Relaxed structures: La2ZrO5

In La2ZrO5, one La atom in 8 was replaced by Ca or Y. All runs used one cell of 32 atoms, in which the atoms and the lattice relaxed.

La2ZrO5 (Cmcm), relaxed in HSE06:
{"group": "Cmcm", "cell": {"a": 4.209, "b": 11.965, "c": 11.179}, "sites": [["La", "8f", 0, 0.1393, 0.5713], ["O", "4c", 0, 0.2798, 0.75], ["O", "8f", 0, 0.0504, 0.1204], ["O", "8f", 0, 0.2814, 0.095], ["Zr", "4c", 0, 0.1692, 0.25]]}

La2ZrO5 (Cmcm), relaxed in PBEsol:
{"group": "Cmcm", "cell": {"a": 4.192, "b": 11.949, "c": 11.104}, "sites": [["La", "8f", 0, 0.1393, 0.5713], ["O", "4c", 0, 0.2789, 0.75], ["O", "8f", 0, 0.0501, 0.1199], ["O", "8f", 0, 0.2807, 0.0935], ["Zr", "4c", 0, 0.1697, 0.25]]}

La2ZrO5 (Cmcm), relaxed in r2SCAN+rVV10:
{"group": "Cmcm", "cell": {"a": 4.2, "b": 12.018, "c": 11.16}, "sites": [["La", "8f", 0, 0.139, 0.5719], ["O", "4c", 0, 0.2806, 0.75], ["O", "8f", 0, 0.0501, 0.1202], ["O", "8f", 0, 0.2808, 0.0945], ["Zr", "4c", 0, 0.1689, 0.25]]}

Ca substituting for La in La2ZrO5 (Cmcm), 1 in 8, spin-polarized, relaxed in HSE06:
32
Lattice="-2.0903 5.9612 -0.0167 8.413 0.0182 0.0044 -4.2122 0.0204 -11.1372" pbc="T T T"
La 0.007 1.704 -10.366
Ca -4.206 1.865 -10.411
O 2.102 2.818 -10.159
O -2.091 2.642 -10.114
O -2.079 5.391 -9.784
O 2.063 5.618 -9.499
O -4.207 3.305 -8.353
Zr -2.106 3.912 -8.391
O 0.012 3.263 -8.35
Zr 2.115 3.828 -8.332
O 2.095 5.364 -7.01
O -2.098 5.332 -6.911
O -2.09 2.578 -6.64
O 2.107 2.6 -6.629
La 4.236 1.661 -6.42
La -0.009 1.62 -6.347
La -2.095 4.279 -4.789
La 2.1 4.291 -4.765
O 0.012 3.337 -4.52
O 4.202 3.356 -4.542
O 4.234 0.598 -4.265
O -0.013 0.572 -4.181
Zr 4.207 2.023 -2.803
O 2.114 2.62 -2.802
O 6.309 2.679 -2.771
Zr 0.007 2.01 -2.738
O 4.219 0.609 -1.366
O -0.01 0.642 -1.26
O -0.005 3.447 -1.122
O 4.219 3.384 -1.096
La 6.313 4.347 -0.871
La 2.105 4.303 -0.788

Ca substituting for La in La2ZrO5 (Cmcm), 1 in 8, spin-polarized, relaxed in PBEsol:
32
Lattice="-2.0888 5.9378 -0.0291 8.3705 0.0053 0.0026 -4.1888 0.0508 -11.0771" pbc="T T T"
La 0.007 1.712 -10.297
Ca -4.191 1.766 -10.343
O -2.101 2.637 -10.067
O 2.103 2.685 -10.069
O -2.087 5.391 -9.751
O 2.092 5.469 -9.687
Zr 2.105 3.941 -8.36
O -4.184 3.335 -8.315
O 0 3.314 -8.331
Zr -2.104 3.919 -8.348
O 2.081 5.345 -6.855
O -2.09 5.352 -6.88
O -2.089 2.615 -6.594
O 2.091 2.638 -6.586
La 4.184 1.674 -6.407
La 0.003 1.668 -6.346
La -2.093 4.296 -4.759
La 2.093 4.298 -4.739
O 0 3.349 -4.516
O 4.185 3.336 -4.535
O -0.012 0.612 -4.209
O 4.201 0.624 -4.247
Zr 4.199 2.037 -2.778
O 2.101 2.643 -2.78
O 6.27 2.661 -2.778
Zr -0.015 2.038 -2.745
O 4.192 0.586 -1.362
O -0.01 0.628 -1.316
O -0.013 3.387 -1.077
O 4.198 3.345 -1.047
La 2.082 4.256 -0.787
La 6.289 4.344 -0.749

Ca substituting for La in La2ZrO5 (Cmcm), 1 in 8, spin-polarized, relaxed in r2SCAN:
32
Lattice="-2.0765 5.9828 -0.0212 8.4289 0.0433 0.0057 -4.2218 0.0158 -11.1399" pbc="T T T"
La 0.012 1.707 -10.367
Ca -4.2 1.842 -10.404
O 2.12 2.8 -10.156
O -2.093 2.646 -10.123
O -2.072 5.412 -9.792
O 2.092 5.62 -9.546
O -4.204 3.316 -8.363
O 0.017 3.294 -8.362
Zr -2.1 3.93 -8.396
Zr 2.127 3.862 -8.361
O 2.089 5.408 -7.017
O -2.102 5.36 -6.913
O -2.081 2.598 -6.635
O 2.12 2.647 -6.627
La 0.007 1.638 -6.356
La 4.254 1.703 -6.43
La -2.095 4.308 -4.782
La 2.107 4.329 -4.759
O 0.018 3.364 -4.522
O 4.215 3.393 -4.547
O 4.258 0.625 -4.277
O -0.001 0.589 -4.187
Zr 4.231 2.05 -2.803
O 2.126 2.647 -2.805
O 6.328 2.702 -2.771
Zr 0.009 2.028 -2.736
O 4.228 0.618 -1.374
O 0.005 0.646 -1.262
O 4.239 3.409 -1.087
O -0.006 3.456 -1.104
La 2.112 4.323 -0.794
La 6.331 4.402 -0.831

Y substituting for La in La2ZrO5 (Cmcm), 1 in 8, relaxed in HSE06:
32
Lattice="-2.0916 5.932 -0.0236 8.3897 0.0081 -0.0012 -4.1933 0.0404 -11.1391" pbc="T T T"
La 0.018 1.682 -10.36
Y -4.2 1.768 -10.404
O -2.149 2.547 -10.116
O 2.156 2.645 -10.13
O -2.07 5.351 -9.818
O 2.08 5.525 -9.762
O -4.195 3.308 -8.429
O 0.008 3.34 -8.413
Zr -2.104 3.92 -8.393
Zr 2.106 3.981 -8.398
O -2.114 5.337 -6.935
O 2.12 5.336 -6.908
O -2.086 2.592 -6.66
O 2.095 2.615 -6.675
La 0.011 1.659 -6.37
La 4.193 1.662 -6.425
La -2.098 4.282 -4.79
La 2.103 4.299 -4.783
O 0.004 3.347 -4.512
O 4.197 3.355 -4.529
O 4.2 0.624 -4.253
O 0.002 0.599 -4.188
Zr -0.007 2.03 -2.763
Zr 4.209 2.024 -2.796
O 2.097 2.629 -2.776
O 6.301 2.649 -2.787
O 4.208 0.59 -1.365
O -0.007 0.673 -1.249
O 4.214 3.35 -1.052
O -0.012 3.355 -1.003
La 2.101 4.266 -0.81
La 6.294 4.348 -0.768

Y substituting for La in La2ZrO5 (Cmcm), 1 in 8, relaxed in PBEsol:
32
Lattice="-2.0816 5.9224 -0.024 8.3569 0.0107 -0.0012 -4.1769 0.04 -11.0691" pbc="T T T"
La 0.02 1.68 -10.294
Y -4.184 1.765 -10.34
O -2.138 2.549 -10.067
O 2.148 2.648 -10.08
O -2.058 5.346 -9.762
O 2.072 5.524 -9.704
O -4.178 3.289 -8.376
O 0.009 3.328 -8.357
Zr -2.095 3.908 -8.339
Zr 2.099 3.971 -8.344
O -2.112 5.332 -6.887
O 2.119 5.333 -6.857
O -2.077 2.597 -6.601
O 2.088 2.622 -6.617
La 4.178 1.662 -6.384
La 0.012 1.658 -6.331
La -2.091 4.276 -4.76
La 2.096 4.293 -4.751
O 0.004 3.335 -4.501
O 4.181 3.342 -4.518
O 0.003 0.598 -4.172
O 4.187 0.621 -4.232
Zr 4.194 2.027 -2.779
O 2.09 2.633 -2.76
O 6.275 2.661 -2.769
Zr -0.006 2.033 -2.748
O 4.194 0.587 -1.351
O -0.007 0.666 -1.242
O -0.011 3.345 -0.987
O 4.199 3.338 -1.029
La 2.093 4.258 -0.805
La 6.27 4.344 -0.764

Y substituting for La in La2ZrO5 (Cmcm), 1 in 8, relaxed in r2SCAN:
32
Lattice="-2.0896 5.9589 -0.0262 8.4046 0.0163 -0.0012 -4.2007 0.0413 -11.1576" pbc="T T T"
La 0.023 1.693 -10.375
Y -4.205 1.781 -10.42
O 2.163 2.67 -10.153
O -2.149 2.562 -10.138
O -2.069 5.38 -9.838
O 2.085 5.569 -9.775
O -4.2 3.327 -8.448
O 0.012 3.368 -8.429
Zr -2.105 3.942 -8.409
Zr 2.111 4.01 -8.414
O -2.119 5.363 -6.947
O 2.127 5.365 -6.915
O -2.086 2.608 -6.67
O 2.102 2.635 -6.686
La 0.016 1.668 -6.385
La 4.205 1.673 -6.444
La -2.101 4.303 -4.796
La 2.109 4.325 -4.786
O 0.006 3.36 -4.525
O 4.207 3.372 -4.543
O 4.212 0.632 -4.264
O 0.007 0.602 -4.196
Zr -0.004 2.038 -2.768
Zr 4.22 2.036 -2.803
O 2.104 2.636 -2.781
O 6.314 2.664 -2.792
O 4.221 0.596 -1.368
O -0.004 0.677 -1.249
O 4.225 3.368 -1.051
O -0.01 3.37 -1.002
La 2.107 4.29 -0.817
La 6.307 4.381 -0.774

Y substituting for La in La2ZrO5 (Cmcm), 1 in 8, relaxed in r2SCAN+rVV10:
32
Lattice="-2.0806 5.9531 -0.0278 8.3736 0.0181 -0.0012 -4.1851 0.0435 -11.1208" pbc="T T T"
Y -4.19 1.781 -10.383
La 0.025 1.692 -10.338
O -2.139 2.564 -10.107
O 2.155 2.675 -10.123
O -2.058 5.379 -9.807
O 2.077 5.574 -9.741
O -4.184 3.326 -8.423
O 0.013 3.371 -8.401
Zr -2.096 3.94 -8.382
Zr 2.104 4.01 -8.387
O -2.114 5.361 -6.924
O 2.124 5.362 -6.889
O 2.095 2.638 -6.664
O -2.078 2.61 -6.648
La 0.017 1.666 -6.368
La 4.19 1.671 -6.428
La -2.093 4.302 -4.779
La 2.102 4.324 -4.767
O 0.006 3.355 -4.512
O 4.191 3.367 -4.531
O 4.198 0.633 -4.253
O 0.007 0.601 -4.185
Zr -0.004 2.038 -2.759
Zr 4.206 2.035 -2.795
O 2.097 2.631 -2.773
O 6.291 2.664 -2.783
O 4.208 0.594 -1.364
O -0.005 0.676 -1.244
O -0.01 3.367 -0.999
O 4.21 3.363 -1.046
La 2.1 4.288 -0.818
La 6.283 4.381 -0.776
